Relaxed structures: MgTe

In MgTe, every Mg atom was replaced by Ca, Zn or Cd. Each began in the structure of MgTe, and the atoms and the lattice relaxed within its symmetry.

MgTe (R-3m), relaxed in rev-vdW-DF2 (VASP):
{"group": "R-3m", "cell": {"a": 4.643, "c": 21.236}, "sites": [["Mg", "6c", 0, 0, 0.1174], ["Te", "6c", 0, 0, 0.2542]]}

MgTe (R-3m), relaxed in HSE06+D3(BJ) (VASP):
{"group": "R-3m", "cell": {"a": 4.554, "c": 20.396}, "sites": [["Mg", "6c", 0, 0, 0.1164], ["Te", "6c", 0, 0, 0.2567]]}

MgTe (R-3m), relaxed in LDA (SIESTA):
{"group": "R-3m", "cell": {"a": 4.596, "c": 20.387}, "sites": [["Mg", "6c", 0, 0, 0.1166], ["Te", "6c", 0, 0, 0.2578]]}

CaTe (R-3m), unstable to distortion according to a learned potential, relaxed in rev-vdW-DF2 (VASP):
{"group": "R-3m", "cell": {"a": 5.213, "c": 21.745}, "sites": [["Ca", "6c", 0, 0, 0.1058], ["Te", "6c", 0, 0, 0.2496]]}

CaTe (R-3m), unstable to distortion according to a learned potential, relaxed in r2SCAN+D3(BJ) (GPAW):
{"group": "R-3m", "cell": {"a": 5.21, "c": 21.901}, "sites": [["Ca", "6c", 0, 0, 0.1059], ["Te", "6c", 0, 0, 0.2488]]}

CaTe (R-3m), unstable to distortion according to a learned potential, relaxed in HSE06+D3(BJ) (VASP):
{"group": "R-3m", "cell": {"a": 5.15, "c": 20.706}, "sites": [["Ca", "6c", 0, 0, 0.1036], ["Te", "6c", 0, 0, 0.2538]]}

CaTe (R-3m), unstable to distortion according to a learned potential, relaxed in LDA (SIESTA):
{"group": "R-3m", "cell": {"a": 5.13, "c": 20.534}, "sites": [["Ca", "6c", 0, 0, 0.1038], ["Te", "6c", 0, 0, 0.253]]}

ZnTe (R-3m), relaxed in rev-vdW-DF2 (VASP):
{"group": "R-3m", "cell": {"a": 4.307, "c": 20.971}, "sites": [["Te", "6c", 0, 0, 0.257], ["Zn", "6c", 0, 0, 0.1227]]}

ZnTe (R-3m), relaxed in HSE06+D3(BJ) (VASP):
{"group": "R-3m", "cell": {"a": 4.247, "c": 20.233}, "sites": [["Te", "6c", 0, 0, 0.2586], ["Zn", "6c", 0, 0, 0.1217]]}

ZnTe (R-3m), relaxed in LDA (SIESTA):
{"group": "R-3m", "cell": {"a": 4.202, "c": 20.344}, "sites": [["Te", "6c", 0, 0, 0.2597], ["Zn", "6c", 0, 0, 0.1262]]}

CdTe (R-3m), relaxed in rev-vdW-DF2 (VASP):
{"group": "R-3m", "cell": {"a": 4.639, "c": 20.982}, "sites": [["Cd", "6c", 0, 0, 0.118], ["Te", "6c", 0, 0, 0.2628]]}

CdTe (R-3m), relaxed in r2SCAN+D3(BJ) (GPAW):
{"group": "R-3m", "cell": {"a": 4.618, "c": 21.116}, "sites": [["Cd", "6c", 0, 0, 0.1174], ["Te", "6c", 0, 0, 0.2599]]}

CdTe (R-3m), relaxed in HSE06+D3(BJ) (VASP):
{"group": "R-3m", "cell": {"a": 4.57, "c": 20.28}, "sites": [["Cd", "6c", 0, 0, 0.1165], ["Te", "6c", 0, 0, 0.2639]]}

CdTe (R-3m), relaxed in LDA (SIESTA):
{"group": "R-3m", "cell": {"a": 4.523, "c": 20.347}, "sites": [["Cd", "6c", 0, 0, 0.1196], ["Te", "6c", 0, 0, 0.2651]]}
